Relaxed structures: AlB3N4

In AlB3N4, every N atom was replaced by P, As or Sb. Each began in the structure of AlB3N4, and the atoms and the lattice relaxed within its symmetry.

AlB3N4 (Pmm2), unstable to distortion according to a learned potential, relaxed in r2SCAN+rVV10 (VASP):
{"group": "Pmm2", "cell": {"a": 2.634, "b": 6.656, "c": 4.693}, "sites": [["Al", "1b", 0, 0.5, 0.0266], ["B", "1a", 0, 0, 0.9777], ["B", "1c", 0.5, 0, 0.4809], ["B", "1d", 0.5, 0.5, 0.5229], ["N", "1a", 0, 0, 0.6462], ["N", "1b", 0, 0.5, 0.3868], ["N", "1c", 0.5, 0, 0.1454], ["N", "1d", 0.5, 0.5, 0.8135]]}

AlB3P4 (Pmm2), unstable to distortion according to a learned potential, relaxed in LDA (SIESTA):
{"group": "Pmm2", "cell": {"a": 3.358, "b": 6.768, "c": 5.986}, "sites": [["Al", "1b", 0, 0.5, 0.015], ["B", "1a", 0, 0, 0.9929], ["B", "1c", 0.5, 0, 0.4941], ["B", "1d", 0.5, 0.5, 0.5019], ["P", "1a", 0, 0, 0.6614], ["P", "1b", 0, 0.5, 0.3728], ["P", "1c", 0.5, 0, 0.1614], ["P", "1d", 0.5, 0.5, 0.8005]]}

AlB3As4 (Pmm2), unstable to distortion according to a learned potential, relaxed in LDA (SIESTA):
{"group": "Pmm2", "cell": {"a": 3.513, "b": 6.959, "c": 6.248}, "sites": [["Al", "1b", 0, 0.5, 0.0127], ["As", "1a", 0, 0, 0.6623], ["As", "1b", 0, 0.5, 0.3696], ["As", "1c", 0.5, 0, 0.1625], ["As", "1d", 0.5, 0.5, 0.8018], ["B", "1a", 0, 0, 0.9939], ["B", "1c", 0.5, 0, 0.4951], ["B", "1d", 0.5, 0.5, 0.5021]]}

AlB3Sb4 (Pmm2), unstable to distortion according to a learned potential, relaxed in r2SCAN+D3(BJ) (VASP):
{"group": "Pmm2", "cell": {"a": 3.858, "b": 7.685, "c": 6.846}, "sites": [["Al", "1b", 0, 0.5, 0.0098], ["B", "1a", 0, 0, 0.9968], ["B", "1c", 0.5, 0, 0.4972], ["B", "1d", 0.5, 0.5, 0.4989], ["Sb", "1a", 0, 0, 0.6647], ["Sb", "1b", 0, 0.5, 0.3651], ["Sb", "1c", 0.5, 0, 0.1651], ["Sb", "1d", 0.5, 0.5, 0.8023]]}

AlB3Sb4 (Pmm2), unstable to distortion according to a learned potential, relaxed in PBE+D3(BJ) (Quantum ESPRESSO) (doubtful: it relaxed to a cell whose proportions differ from the given one's by over 8%):
{"group": "Pmm2", "cell": {"a": 3.86, "b": 7.019, "c": 6.847}, "sites": [["Al", "1b", 0, 0.5, 0.0126], ["B", "1a", 0, 0, 0.9943], ["B", "1c", 0.5, 0, 0.4951], ["B", "1d", 0.5, 0.5, 0.5002], ["Sb", "1a", 0, 0, 0.6629], ["Sb", "1b", 0, 0.5, 0.3687], ["Sb", "1c", 0.5, 0, 0.1635], ["Sb", "1d", 0.5, 0.5, 0.8027]]}

AlB3Sb4 (Pmm2), unstable to distortion according to a learned potential, relaxed in r2SCAN+rVV10 (VASP):
{"group": "Pmm2", "cell": {"a": 3.865, "b": 7.698, "c": 6.86}, "sites": [["Al", "1b", 0, 0.5, 0.0085], ["B", "1a", 0, 0, 0.9981], ["B", "1c", 0.5, 0, 0.4985], ["B", "1d", 0.5, 0.5, 0.4977], ["Sb", "1a", 0, 0, 0.666], ["Sb", "1b", 0, 0.5, 0.3639], ["Sb", "1c", 0.5, 0, 0.1663], ["Sb", "1d", 0.5, 0.5, 0.801]]}

AlB3Sb4 (Pmm2), unstable to distortion according to a learned potential, relaxed in LDA (SIESTA):
{"group": "Pmm2", "cell": {"a": 3.854, "b": 7.13, "c": 6.834}, "sites": [["Al", "1b", 0, 0.5, 0.0132], ["B", "1a", 0, 0, 0.9937], ["B", "1c", 0.5, 0, 0.4943], ["B", "1d", 0.5, 0.5, 0.5012], ["Sb", "1a", 0, 0, 0.6622], ["Sb", "1b", 0, 0.5, 0.3691], ["Sb", "1c", 0.5, 0, 0.1626], ["Sb", "1d", 0.5, 0.5, 0.8038]]}
